Relaxed structures: Pd3AuTe8

One point defect at a time was put into Pd3AuTe8: Te-on-Pd antisite (site 1 of 2); Pd vacancy (site 2 of 2). The perfect cell has 36 atoms. Its lattice was held, and the atoms relaxed.

Pd3AuTe8 (C2/m), relaxed in r2SCAN:
{"group": "C2/m", "cell": {"a": 10.464, "b": 8.185, "c": 8.877, "beta": 126.0}, "sites": [["Au", "2d", 0, 0.5, 0.5], ["Pd", "2c", 0, 0, 0.5], ["Pd", "4e", 0.25, 0.25, 0], ["Te", "4i", 0.1749, 0, 0.1367], ["Te", "4i", 0.2035, 0.5, 0.1713], ["Te", "8j", 0.0425, 0.2492, 0.3282]]}

A neutral Te-on-Pd antisite (site 1 of 2) in Pd3AuTe8 (C2/m), 36-atom cell, relaxed in r2SCAN:
36
Lattice="4.0815 -3.2209 7.2152 -4.1107 3.2887 7.1481 -3.542 -12.8669 0.0634" pbc="T T T"
Te 0 0 0
Te -3.395 -10.073 1.228
Te -1.503 -4.073 2.374
Te 1.152 -1.027 2.572
Pd 0.27 -8.044 3.639
Au -3.826 -4.789 3.606
Pd -1.287 -1.611 3.643
Au -2.278 -11.237 3.661
Te -1.087 0.877 4.834
Te -2.09 -8.703 4.899
Te 0.468 -5.627 4.852
Te -3.588 -2.302 4.873
Te -5.069 -8.771 5.855
Te 1.302 -8.924 5.992
Te -0.236 -2.437 6.005
Te -1.158 -12.161 6.174
Te -2.664 -5.726 6.163
Pd -1.028 -9.619 7.214
Pd 1.51 -6.464 7.223
Pd -5.081 -6.335 7.204
Pd -2.544 -3.18 7.213
Pd -0.015 0.034 7.182
Te -0.908 -7.073 8.264
Te -2.413 -0.638 8.252
Te -3.335 -10.362 8.421
Te -4.873 -3.875 8.435
Te 1.498 -4.028 8.572
Te -1.481 -4.096 9.528
Te -2.484 -13.676 9.592
Te 0.016 -10.497 9.554
Te -4.039 -7.172 9.575
Pd -2.284 -11.188 10.783
Au -1.293 -1.562 10.766
Te -4.723 -11.772 11.854
Te -2.068 -8.726 12.053
Te -0.176 -2.726 13.199

A neutral Te-on-Pd antisite (site 1 of 2) in Pd3AuTe8 (C2/m), 36-atom cell, relaxed in PBEsol:
36
Lattice="3.9265 -3.0981 7.08 -3.9887 3.1915 7.0462 -3.6397 -12.7056 0.0466" pbc="T T T"
Te 0 0 0
Te -3.448 -9.971 1.239
Te -1.436 -4.017 2.349
Te 1.106 -0.977 2.522
Au -3.814 -4.757 3.546
Au -2.391 -11.073 3.58
Pd 0.143 -7.902 3.563
Pd -1.289 -1.588 3.571
Te -2.165 -8.563 4.785
Te 0.278 -5.499 4.757
Te -3.583 -2.281 4.766
Te -1.143 0.856 4.758
Te -5.062 -8.685 5.792
Te 1.177 -8.744 5.916
Te -0.24 -2.403 5.924
Te -1.31 -11.942 6.007
Te -2.709 -5.618 5.98
Pd -1.146 -9.465 7.09
Pd -5.073 -6.295 7.076
Pd 1.371 -6.317 7.097
Pd -2.556 -3.148 7.083
Pd -0.031 0.047 7.063
Te -3.462 -10.209 8.249
Te -0.993 -6.994 8.192
Te -2.392 -0.67 8.166
Te -4.879 -3.868 8.257
Te 1.36 -3.927 8.381
Te -2.559 -13.469 9.414
Te -0.119 -10.331 9.407
Te -3.98 -7.114 9.416
Te -1.537 -4.05 9.388
Pd -2.413 -11.024 10.602
Au -1.311 -1.539 10.592
Te -4.808 -11.635 11.651
Te -2.266 -8.595 11.824
Te -0.254 -2.641 12.933

A neutral Pd vacancy (site 2 of 2) in Pd3AuTe8 (C2/m), 36-atom cell, relaxed in r2SCAN:
{"group": "C2/m", "cell": {"a": 10.464, "b": 24.555, "c": 8.877, "beta": 126.0}, "sites": [["Au", "2d", 0, 0.5, 0.5], ["Au", "4h", 0, 0.1675, 0.5], ["Pd", "4e", 0.25, 0.25, 0], ["Pd", "4h", 0, 0.3344, 0.5], ["Pd", "8j", 0.248, 0.4162, 0.9929], ["Te", "4i", 0.1683, 0.5, 0.1316], ["Te", "4i", 0.1723, 0, 0.1366], ["Te", "8j", 0.0364, 0.2508, 0.3245], ["Te", "8j", 0.0429, 0.4168, 0.3304], ["Te", "8j", 0.0444, 0.0886, 0.3171], ["Te", "8j", 0.1723, 0.3322, 0.1285], ["Te", "8j", 0.1981, 0.1624, 0.1838]]}

A neutral Pd vacancy (site 2 of 2) in Pd3AuTe8 (C2/m), 36-atom cell, relaxed in PBEsol:
{"group": "C2/m", "cell": {"a": 10.11, "b": 24.424, "c": 8.668, "beta": 125.43}, "sites": [["Au", "2d", 0, 0.5, 0.5], ["Au", "4h", 0, 0.1659, 0.5], ["Pd", "4e", 0.25, 0.25, 0], ["Pd", "4h", 0, 0.3326, 0.5], ["Pd", "8j", 0.2489, 0.4167, 0.9962], ["Te", "4i", 0.029, 0.5, 0.8431], ["Te", "4i", 0.0369, 0, 0.863], ["Te", "8j", 0.0292, 0.3353, 0.8337], ["Te", "8j", 0.0352, 0.1674, 0.8476], ["Te", "8j", 0.2189, 0.4133, 0.668], ["Te", "8j", 0.2211, 0.2519, 0.6738], ["Te", "8j", 0.2228, 0.0808, 0.6747]]}
